Hexagonal ZrAu2Al from first principles

The starting structure is a calculated one from the Alexandria database (agm002327228).

Structure relaxed by r2SCAN in our DFT code. Relaxed separately: the hybrid HSE06 (our DFT code), PBEsol (our DFT code) and the machine-learned potential PET-OMat-S.

Computing times, on virtual CPUs of a shared AMD EPYC server
Method | k-points | One run
r2SCAN (our DFT code) | 10×10×4 | 56 s on 1 CPU
r2SCAN (VASP) | 10×10×4 | not given
PBEsol (our DFT code) | 10×10×4 | 31 s on 1 CPU
r2SCAN+SOC (our DFT code) | 10×10×4 | 61 s on 2 CPUs
HSE06 (our DFT code) | 8×8×3 | 44 s on 4 CPUs
HSEsol (our DFT code) | 8×8×3 | 42 s on 4 CPUs
PET-OMat-S | n/a | under 1 s on 1 CPU
One run is the wall time to compute the 8-atom cell from scratch, at fixed geometry with those k-points, plus any analysis of its bands, orbitals and charges, which differs between methods.

HSE06 tends to make a metal's bands too wide and its moments too large, so a GGA is often nearer to measurement. The density of states is a broadened average over interpolated bands, and can be 20% or more from the value at the Fermi level itself.

Hexagonal, P63/mmc (No. 194), with a = 4.424 Å, c = 8.722 Å
Al 2a (0, 0, 0)
Zr 2c (1/3, 2/3, 1/4)
Au 4f (2/3, 1/3, 0.089)

Property | r2SCAN | HSE06 | PBEsol | PET-OMat-S
Formation energy (eV/atom) | −0.603 | −0.595 | −0.603 | −0.568
Volume per atom (Å³) | 18.48 | 18.42 | 18.14 | 18.80
Bulk modulus (GPa) | n/a | n/a | 153 | 133
Density of states at E_F (states/eV per atom) | 0.50 | 0.37 | 0.49 | n/a
Shear modulus (GPa) | n/a | n/a | 57 | 44
Debye temperature from elasticity (K) | n/a | n/a | 280 | 248
Highest phonon at Γ (cm⁻¹) | n/a | n/a | 288 | 266

It has no band gap in r2SCAN. It has none in HSE06 or HSEsol either. The force field EAM disagrees on the shear modulus, giving 14 GPa. VdW-DF2 in the program VASP disagrees on the volume per atom, giving 20.41 Å³.

At 0 K, PBEsol finds an imaginary vibration in a supercell of 256 atoms, which may only come from too few k-points.